Relaxed structures: ScU3Cu8Si8

Biaxial strain was applied to ScU3Cu8Si8 in the (001) plane. Positive strain is tensile. The atoms and the rest of the lattice relaxed, so that the only stress is the imposed one.

ScU3Cu8Si8 (I4mm), spin-polarized, relaxed in r2SCAN (doubtful):
{"group": "I4mm", "cell": {"a": 5.634, "c": 19.601}, "sites": [["Cu", "2a", 0, 0, 0.0654], ["Cu", "2a", 0, 0, 0.565], ["Cu", "4b", 0, 0.5, 0.4348], ["Cu", "8c", 0.2497, 0.2497, 0.7524], ["Sc", "2a", 0, 0, 0.8698], ["Si", "2a", 0, 0, 0.1855], ["Si", "2a", 0, 0, 0.685], ["Si", "4b", 0, 0.5, 0.318], ["Si", "8c", 0.2497, 0.2497, 0.9981], ["U", "2a", 0, 0, 0.3744], ["U", "4b", 0, 0.5, 0.1236]]}

ScU3Cu8Si8 (I4mm), +1.5% biaxial strain in the (001) plane, spin-polarized, relaxed in PBEsol:
{"group": "I4mm", "cell": {"a": 5.674, "c": 18.842}, "sites": [["Cu", "2a", 0, 0, 0.0636], ["Cu", "2a", 0, 0, 0.563], ["Cu", "4b", 0, 0.5, 0.4365], ["Cu", "8c", 0.2499, 0.2499, 0.2511], ["Sc", "2a", 0, 0, 0.3717], ["Si", "2a", 0, 0, 0.1837], ["Si", "2a", 0, 0, 0.6833], ["Si", "4b", 0, 0.5, 0.317], ["Si", "8c", 0.2496, 0.2496, 0.9995], ["U", "2a", 0, 0, 0.8758], ["U", "4b", 0, 0.5, 0.1248]]}

ScU3Cu8Si8 (I4mm), +3% biaxial strain in the (001) plane, spin-polarized, relaxed in PBEsol:
{"group": "I4mm", "cell": {"a": 5.758, "c": 18.499}, "sites": [["Cu", "2a", 0, 0, 0.062], ["Cu", "2a", 0, 0, 0.5617], ["Cu", "4b", 0, 0.5, 0.4379], ["Cu", "8c", 0.2488, 0.2488, 0.7511], ["Sc", "2a", 0, 0, 0.8721], ["Si", "2a", 0, 0, 0.1843], ["Si", "2a", 0, 0, 0.6837], ["Si", "4b", 0, 0.5, 0.3163], ["Si", "8c", 0.2496, 0.2496, 0.9995], ["U", "2a", 0, 0, 0.3763], ["U", "4b", 0, 0.5, 0.1248]]}

ScU3Cu8Si8 (I4mm), +4.5% biaxial strain in the (001) plane, spin-polarized, relaxed in PBEsol:
{"group": "I4mm", "cell": {"a": 5.842, "c": 18.2}, "sites": [["Cu", "2a", 0, 0, 0.0608], ["Cu", "2a", 0, 0, 0.5602], ["Cu", "4b", 0, 0.5, 0.4391], ["Cu", "8c", 0.2479, 0.2479, 0.751], ["Sc", "2a", 0, 0, 0.8726], ["Si", "2a", 0, 0, 0.1851], ["Si", "2a", 0, 0, 0.6839], ["Si", "4b", 0, 0.5, 0.3155], ["Si", "8c", 0.2494, 0.2494, 0.9995], ["U", "2a", 0, 0, 0.3765], ["U", "4b", 0, 0.5, 0.125]]}

ScU3Cu8Si8 (I4mm), +4.5% biaxial strain in the (001) plane, spin-polarized, relaxed in r2SCAN:
{"group": "I4mm", "cell": {"a": 5.888, "c": 18.595}, "sites": [["Cu", "2a", 0, 0, 0.0605], ["Cu", "2a", 0, 0, 0.562], ["Cu", "4b", 0, 0.5, 0.4384], ["Cu", "8c", 0.2481, 0.2481, 0.2517], ["Sc", "2a", 0, 0, 0.3729], ["Si", "2a", 0, 0, 0.1847], ["Si", "2a", 0, 0, 0.6863], ["Si", "4b", 0, 0.5, 0.3156], ["Si", "8c", 0.2478, 0.2478, 0.4985], ["U", "2a", 0, 0, 0.8768], ["U", "4b", 0, 0.5, 0.1239]]}

ScU3Cu8Si8 (I4mm), +4.5% biaxial strain in the (001) plane, other dimensions held, spin-polarized, relaxed in PBEsol:
{"group": "I4mm", "cell": {"a": 5.842, "c": 19.206}, "sites": [["Cu", "2a", 0, 0, 0.0619], ["Cu", "2a", 0, 0, 0.5636], ["Cu", "4b", 0, 0.5, 0.4374], ["Cu", "8c", 0.2493, 0.2493, 0.2509], ["Sc", "2a", 0, 0, 0.8706], ["Si", "2a", 0, 0, 0.183], ["Si", "2a", 0, 0, 0.6842], ["Si", "4b", 0, 0.5, 0.3168], ["Si", "8c", 0.2483, 0.2483, 0.4997], ["U", "2a", 0, 0, 0.3763], ["U", "4b", 0, 0.5, 0.1246]]}
